Ge2Si4C (Cm)

The starting structure is that of Si (Fd-3m), with 2/7 of the Si replaced by Ge and 1/7 of the Si replaced by C in one ordered arrangement.

How was it computed?
We optimised the atoms and lattice with plane-wave LDA, keeping the symmetry. For comparison we relaxed it with the machine-learned potential PET-OMAD-S.

Computing times, on virtual CPUs of a shared Intel Xeon (Granite Rapids) server
Method | k-points | One run
LDA | 9×9×3 | 4.6 min on 1 CPU
r2SCAN | 9×9×3 | 6.4 min on 1 CPU
PET-OMAD-S | n/a | under 1 s on 1 CPU
One run is the wall time to compute the 14-atom cell from scratch, at fixed geometry with those k-points, plus any analysis of its bands, orbitals and charges, which differs between methods.

The density of states is a broadened average over interpolated bands, and can be 20% or more from the value at the Fermi level itself. The formation energy's elemental references include diamond-cubic C.

What does the calculation predict?
Method | Formation energy (eV/atom) | Volume per atom (Å³) | Bulk modulus (GPa) | Density of states within 0.4 eV of E_F (states/eV per atom)
LDA | 0.192 | 17.09 | n/a | 0.07
PET-OMAD-S | 0.173 | 17.40 | 98 | n/a

It has no band gap in LDA.

What is known of its stability?
At 0 K, PET-OMAD-S finds no imaginary vibration in a supercell of 56 atoms. In LDA it is unstable against its elements.

Where are the atoms?
data_Ge2Si4C
_symmetry_space_group_name_H-M 'Cm'
_symmetry_Int_Tables_number 8
_cell_length_a 12.129
_cell_length_b 3.631
_cell_length_c 10.912
_cell_angle_alpha 90
_cell_angle_beta 95.45
_cell_angle_gamma 90
loop_
_atom_site_label
_atom_site_fract_x
_atom_site_fract_y
_atom_site_fract_z
C1 0.4928 0 0.5058
C2 0.5401 0 0.8838
Si1 0.4013 0 0.3553
Si2 0.9316 0 0.2322
Si3 0.0693 0 0.8043
Si4 0.1055 0 0.1592
Si5 0.6328 0 0.0353
Si6 0.2079 0 0.3495
Si7 0.2543 0 0.7652
Si8 0.3917 0 0.926
Ge1 0.9691 0 0.5993
Ge2 0.6469 0 0.4598
Ge3 0.7766 0 0.638
Ge4 0.8302 0 0.0365